Relaxed structures: TiMoSi4

In TiMoSi4, every Si atom was replaced by Al or Ge. Each began in the structure of TiMoSi4, and the atoms and the lattice relaxed within its symmetry.

TiMoSi4 (P2/c), relaxed in BLYP (SIESTA):
{"group": "P2/c", "cell": {"a": 6.088, "b": 4.786, "c": 6.109, "beta": 90.48}, "sites": [["Mo", "2e", 0, 0.1344, 0.75], ["Si", "4g", 0.1586, 0.3753, 0.4088], ["Si", "4g", 0.347, 0.1257, 0.1004], ["Ti", "2f", 0.5, 0.3766, 0.75]]}

TiMoAl4 (P2/c), unstable to distortion according to a learned potential, relaxed in PBEsol (GPAW):
{"group": "P2/c", "cell": {"a": 5.339, "b": 5.055, "c": 6.903, "beta": 95.43}, "sites": [["Al", "4g", 0.1646, 0.3381, 0.4165], ["Al", "4g", 0.3299, 0.1559, 0.0813], ["Mo", "2e", 0, 0.1551, 0.75], ["Ti", "2f", 0.5, 0.3489, 0.75]]}

TiMoAl4 (P2/c), unstable to distortion according to a learned potential, relaxed in BLYP (SIESTA):
{"group": "P2/c", "cell": {"a": 5.472, "b": 5.184, "c": 7.037, "beta": 94.66}, "sites": [["Al", "4g", 0.167, 0.3364, 0.4168], ["Al", "4g", 0.3276, 0.1561, 0.0802], ["Mo", "2e", 0, 0.156, 0.75], ["Ti", "2f", 0.5, 0.3497, 0.75]]}

TiMoGe4 (P2/c), relaxed in r2SCAN (VASP):
{"group": "P2/c", "cell": {"a": 6.115, "b": 4.934, "c": 6.17, "beta": 90.65}, "sites": [["Ge", "4g", 0.164, 0.3756, 0.4129], ["Ge", "4g", 0.3346, 0.1249, 0.0884], ["Mo", "2e", 0, 0.1411, 0.75], ["Ti", "2f", 0.5, 0.3785, 0.75]]}

TiMoGe4 (P2/c), relaxed in PBEsol (GPAW):
{"group": "P2/c", "cell": {"a": 6.073, "b": 4.906, "c": 6.133, "beta": 91.45}, "sites": [["Ge", "4g", 0.1655, 0.3754, 0.4142], ["Ge", "4g", 0.3336, 0.1252, 0.087], ["Mo", "2e", 0, 0.1405, 0.75], ["Ti", "2f", 0.5, 0.378, 0.75]]}

TiMoGe4 (P2/c), relaxed in BLYP (SIESTA):
{"group": "P2/c", "cell": {"a": 6.277, "b": 5.214, "c": 6.325, "beta": 90.79}, "sites": [["Ge", "4g", 0.1715, 0.3798, 0.0819], ["Ge", "4g", 0.3241, 0.1244, 0.4199], ["Mo", "2e", 0, 0.1502, 0.75], ["Ti", "2f", 0.5, 0.3807, 0.75]]}

TiMoGe4 (P2/c), held on the lattice of TiMoSi4, relaxed in r2SCAN (VASP):
{"group": "P2/c", "cell": {"a": 5.923, "b": 4.663, "c": 5.938, "beta": 92.28}, "sites": [["Ge", "4g", 0.1651, 0.3755, 0.4132], ["Ge", "4g", 0.3393, 0.1263, 0.0897], ["Mo", "2e", 0, 0.1332, 0.75], ["Ti", "2f", 0.5, 0.3769, 0.75]]}

TiMoGe4 (P2/c), held on the lattice of TiMoSi4, relaxed in PBEsol (GPAW):
{"group": "P2/c", "cell": {"a": 5.904, "b": 4.656, "c": 5.919, "beta": 92.75}, "sites": [["Ge", "4g", 0.1662, 0.3755, 0.4141], ["Ge", "4g", 0.3381, 0.1263, 0.0882], ["Mo", "2e", 0, 0.1329, 0.75], ["Ti", "2f", 0.5, 0.3769, 0.75]]}

TiMoGe4 (P2/c), held on the lattice of TiMoSi4, relaxed in BLYP (SIESTA):
{"group": "P2/c", "cell": {"a": 6.089, "b": 4.787, "c": 6.11, "beta": 90.48}, "sites": [["Ge", "4g", 0.1656, 0.3764, 0.4135], ["Ge", "4g", 0.3382, 0.1264, 0.0891], ["Mo", "2e", 0, 0.135, 0.75], ["Ti", "2f", 0.5, 0.3778, 0.75]]}
